NbAsI (Cm)

The starting structure is that of IrTe2 (C2/m), with Te replaced by equal parts of As and I and Ir replaced by Nb in one ordered arrangement.

We optimised the atoms and lattice with plane-wave PBE in VASP, keeping the symmetry. For comparison we relaxed it with the machine-learned potential PET-OMat-S.

Computing times, on virtual CPUs of a shared server
Method | k-points | One run
PBE (VASP) | 8×5×8 | 3 min on 8 CPUs
PET-OMat-S | n/a | under 1 s on 1 CPU
One run is the wall time to compute the 9-atom cell from scratch, at fixed geometry with those k-points, plus any analysis of its bands, orbitals and charges, which differs between methods.

A machine-learned potential finds that this structure, once disturbed, distorts and gains at least 9 meV per atom. The density of states is a broadened average over interpolated bands, and can be 20% or more from the value at the Fermi level itself. The formation energy's elemental references include the I2 molecule.

The crystal is monoclinic (Cm). Its primitive cell in fractional coordinates:
a, b, c = 3.602, 6.603, 9.932 Å; α, β, γ = 90.17°, 100.45°, 90°
As 0.8945 0.1994 0.789
As 0.5608 0.2533 0.1216
As 0.775 0.7498 0.55
Nb 0.9933 0.4322 0.9866
Nb 0.684 0.026 0.368
Nb 0.3166 0.0016 0.6333
I 0.1108 0.7768 0.2216
I 0.2269 0.3276 0.4537
I 0.4382 0.7334 0.8763

Property | PBE | PET-OMat-S
Formation energy (eV/atom) | −0.234 | −0.223
Volume per atom (Å³) | 25.81 | 27.41
Bulk modulus (GPa) | n/a | 27
Density of states at E_F (states/eV per atom) | 0.56 | n/a

It has no band gap in PBE, and the states at the Fermi level are mainly Nb d.

At 0 K, PET-OMat-S finds it unstable, with imaginary vibration in a supercell of 72 atoms (down to 80i cm⁻¹).